Relaxed structures: NaMo6Se8

Biaxial strain was applied to NaMo6Se8 in the (0001) plane. Positive strain is tensile. The atoms and the rest of the lattice relaxed, so that the only stress is the imposed one.

NaMo6Se8 (R-3), -2.4% biaxial strain in the (0001) plane, relaxed in PBEsol (VASP):
{"group": "R-3", "cell": {"a": 9.247, "c": 11.887}, "sites": [["Mo", "18f", 0.0171, 0.1736, 0.4035], ["Na", "3a", 0, 0, 0], ["Se", "6c", 0, 0, 0.2369], ["Se", "18f", 0.0046, 0.6346, 0.7538]]}

NaMo6Se8 (R-3), -1.2% biaxial strain in the (0001) plane, relaxed in PBEsol (VASP):
{"group": "R-3", "cell": {"a": 9.361, "c": 11.796}, "sites": [["Mo", "18f", 0.0166, 0.1718, 0.4032], ["Na", "3a", 0, 0, 0], ["Se", "6c", 0, 0, 0.2354], ["Se", "18f", 0.0008, 0.6321, 0.7528]]}

NaMo6Se8 (R-3), +1.2% biaxial strain in the (0001) plane, relaxed in PBEsol (VASP):
{"group": "R-3", "cell": {"a": 9.588, "c": 11.653}, "sites": [["Mo", "18f", 0.0155, 0.8475, 0.4032], ["Na", "3a", 0, 0, 0], ["Se", "6c", 0, 0, 0.2336], ["Se", "18f", 0.0068, 0.6341, 0.2495]]}

NaMo6Se8 (R-3), +2.4% biaxial strain in the (0001) plane, relaxed in PBEsol (VASP):
{"group": "R-3", "cell": {"a": 9.702, "c": 11.595}, "sites": [["Mo", "18f", 0.0149, 0.8487, 0.4033], ["Na", "3a", 0, 0, 0], ["Se", "6c", 0, 0, 0.233], ["Se", "18f", 0.0106, 0.6356, 0.2509]]}

NaMo6Se8 (R-3), +2.4% biaxial strain in the (0001) plane, other dimensions held, relaxed in PBEsol (VASP):
{"group": "R-3", "cell": {"a": 9.702, "c": 11.72}, "sites": [["Mo", "18f", 0.0142, 0.8484, 0.4043], ["Na", "3a", 0, 0, 0], ["Se", "6c", 0, 0, 0.2352], ["Se", "18f", 0.0111, 0.6369, 0.2505]]}
